Relaxed structures: TaWMoP3

Films of TaWMoP3 with (010) faces were cut to different thicknesses. Each has the bulk's composition, and bare surfaces. Indices refer to the conventional cell of the ordered crystal (Amm2). The in-plane lattice was held at the bulk's, and all atoms relaxed.

The (010) surface of TaWMoP3 (Amm2), 4.9 Å film, relaxed in PBEsol:
18
Lattice="16.8547 0 0 0 3.214 0 0 0 16.237" pbc="T T F"
P 0.977 1.607 6.277
P 6.422 1.607 6.281
P 12.044 1.607 6.286
Ta 8.299 0 6.797
Mo 2.741 0 6.922
W 13.841 0 6.908
Ta 0.19 0 8.118
W 5.817 0 8.118
Mo 11.384 0 8.118
P 4.046 1.607 8.118
P 9.575 1.607 8.118
P 15.179 1.607 8.118
Mo 2.741 0 9.315
W 13.841 0 9.329
Ta 8.299 0 9.44
P 0.977 1.607 9.96
P 6.422 1.607 9.956
P 12.044 1.607 9.95

The (010) surface of TaWMoP3 (Amm2), 6.5 Å film, relaxed in PBEsol:
24
Lattice="16.8547 0 0 0 3.214 0 0 0 17.8555" pbc="T T F"
P 12.008 1.607 5.929
W 13.801 0 6.352
P 1.69 1.607 6.473
P 5.704 1.607 6.745
Mo 3.401 0 7.062
Ta 7.699 0 7.065
P 15.228 1.607 7.502
Mo 11.192 0 7.699
Ta 0.354 0 7.932
P 9.312 1.607 8.056
W 5.674 0 8.787
P 3.829 1.607 8.762
W 14.101 0 9.068
P 12.256 1.607 9.094
P 0.884 1.607 9.8
Ta 8.781 0 9.923
Mo 2.765 0 10.156
P 6.801 1.607 10.354
Mo 11.829 0 10.793
Ta 16.126 0 10.79
P 14.131 1.607 11.11
P 10.117 1.607 11.382
W 5.374 0 11.503
P 3.58 1.607 11.927

The (010) surface of TaWMoP3 (Amm2), 8.1 Å film, relaxed in PBEsol:
30
Lattice="16.8547 0 0 0 3.214 0 0 0 19.474" pbc="T T F"
P 11.979 1.607 6.309
P 1.08 1.607 6.397
P 6.469 1.607 6.464
Mo 2.812 0 6.699
Ta 8.354 0 6.661
W 13.752 0 6.846
Ta 0.084 0 8.08
P 3.793 1.607 8.132
P 9.462 1.607 8.112
P 15.004 1.607 8.093
W 5.643 0 8.174
Mo 11.303 0 8.153
Mo 2.91 0 9.737
Ta 8.487 0 9.737
W 14.06 0 9.737
P 1.02 1.607 9.737
P 6.592 1.607 9.737
P 12.191 1.607 9.737
W 5.643 0 11.3
Mo 11.303 0 11.321
P 3.793 1.607 11.342
Ta 0.084 0 11.394
P 9.462 1.607 11.362
P 15.004 1.607 11.381
W 13.752 0 12.628
Mo 2.812 0 12.775
Ta 8.354 0 12.813
P 6.469 1.607 13.01
P 1.08 1.607 13.076
P 11.979 1.607 13.165

The (010) surface of TaWMoP3 (Amm2), 9.7 Å film, relaxed in PBEsol:
36
Lattice="16.8547 0 0 0 3.214 0 0 0 21.0924" pbc="T T F"
P 1.064 1.607 6.246
P 11.712 1.607 6.418
P 6.718 1.607 6.478
Mo 2.782 0 6.602
Ta 8.595 0 6.761
W 13.594 0 6.851
Ta 16.839 0 7.878
P 3.883 1.607 7.989
P 14.89 1.607 8.031
W 5.744 0 8.093
Mo 11.269 0 8.299
P 9.449 1.607 8.364
P 1.017 1.607 9.491
Mo 2.923 0 9.586
W 14.012 0 9.761
P 6.563 1.607 9.772
P 12.174 1.607 9.878
Ta 8.464 0 9.959
Ta 0.036 0 11.134
P 3.746 1.607 11.214
W 5.585 0 11.332
P 14.991 1.607 11.32
Mo 11.35 0 11.507
P 9.444 1.607 11.602
P 1.022 1.607 12.729
Mo 2.842 0 12.794
W 14.172 0 12.999
P 6.462 1.607 13.061
P 12.31 1.607 13.104
Ta 8.412 0 13.215
W 5.167 0 14.241
Ta 0.167 0 14.332
Mo 11.21 0 14.49
P 15.146 1.607 14.615
P 3.284 1.607 14.674
P 9.492 1.607 14.846
